Relaxed structures: ZnTe

In ZnTe, one Te atom in 16 was replaced by As or Se. All runs used one cell of 32 atoms, in which the atoms and the lattice relaxed.

As substituting for Te in ZnTe (F-43m), 1 in 16, relaxed in r2SCAN (VASP):
{"group": "I-43m", "cell": {"a": 12.154}, "sites": [["As", "2a", 0, 0, 0], ["Te", "6b", 0, 0, 0.5], ["Te", "24g", 0.0012, 0.2481, 0.7519], ["Zn", "8c", 0.1144, 0.1144, 0.8856], ["Zn", "24g", 0.1258, 0.3739, 0.6261]]}

Se substituting for Te in ZnTe (F-43m), 1 in 16, relaxed in r2SCAN (VASP):
{"group": "I-43m", "cell": {"a": 12.167}, "sites": [["Se", "2a", 0, 0, 0], ["Te", "6b", 0, 0, 0.5], ["Te", "24g", 0.0001, 0.248, 0.248], ["Zn", "8c", 0.1184, 0.1184, 0.8816], ["Zn", "24g", 0.1247, 0.3737, 0.6263]]}

Se substituting for Te in ZnTe (F-43m), 1 in 16, relaxed in PBEsol (VASP):
{"group": "I-43m", "cell": {"a": 12.083}, "sites": [["Se", "2a", 0, 0, 0], ["Te", "6b", 0, 0, 0.5], ["Te", "24g", 0.0002, 0.248, 0.752], ["Zn", "8c", 0.1185, 0.1185, 0.8815], ["Zn", "24g", 0.1249, 0.374, 0.626]]}
